Relaxed structures: FePt2Ni3

Biaxial strain was applied to FePt2Ni3 in the (001) plane. Positive strain is tensile. The atoms and the rest of the lattice relaxed, so that the only stress is the imposed one.

FePt2Ni3 (P4/mmm), -2% biaxial strain in the (001) plane, spin-polarized, relaxed in PBEsol (VASP):
{"group": "P4/mmm", "cell": {"a": 2.582, "c": 10.856}, "sites": [["Fe", "1a", 0, 0, 0], ["Ni", "1d", 0.5, 0.5, 0.5], ["Ni", "2h", 0.5, 0.5, 0.1537], ["Pt", "2g", 0, 0, 0.3288]]}

FePt2Ni3 (P4/mmm), -1% biaxial strain in the (001) plane, spin-polarized, relaxed in PBEsol (VASP):
{"group": "P4/mmm", "cell": {"a": 2.609, "c": 10.723}, "sites": [["Fe", "1a", 0, 0, 0], ["Ni", "1d", 0.5, 0.5, 0.5], ["Ni", "2h", 0.5, 0.5, 0.1534], ["Pt", "2g", 0, 0, 0.3287]]}

FePt2Ni3 (P4/mmm), +1% biaxial strain in the (001) plane, spin-polarized, relaxed in PBEsol (VASP):
{"group": "P4/mmm", "cell": {"a": 2.661, "c": 10.436}, "sites": [["Fe", "1a", 0, 0, 0], ["Ni", "1d", 0.5, 0.5, 0.5], ["Ni", "2h", 0.5, 0.5, 0.1521], ["Pt", "2g", 0, 0, 0.3283]]}

FePt2Ni3 (P4/mmm), +2% biaxial strain in the (001) plane, spin-polarized, relaxed in PBEsol (VASP):
{"group": "P4/mmm", "cell": {"a": 2.688, "c": 10.271}, "sites": [["Fe", "1a", 0, 0, 0], ["Ni", "1d", 0.5, 0.5, 0.5], ["Ni", "2h", 0.5, 0.5, 0.1509], ["Pt", "2g", 0, 0, 0.3279]]}

FePt2Ni3 (P4/mmm), +2% biaxial strain in the (001) plane, other dimensions held, spin-polarized, relaxed in PBEsol (VASP):
{"group": "P4/mmm", "cell": {"a": 2.688, "c": 10.584}, "sites": [["Fe", "1a", 0, 0, 0], ["Ni", "1d", 0.5, 0.5, 0.5], ["Ni", "2h", 0.5, 0.5, 0.1529], ["Pt", "2g", 0, 0, 0.3289]]}
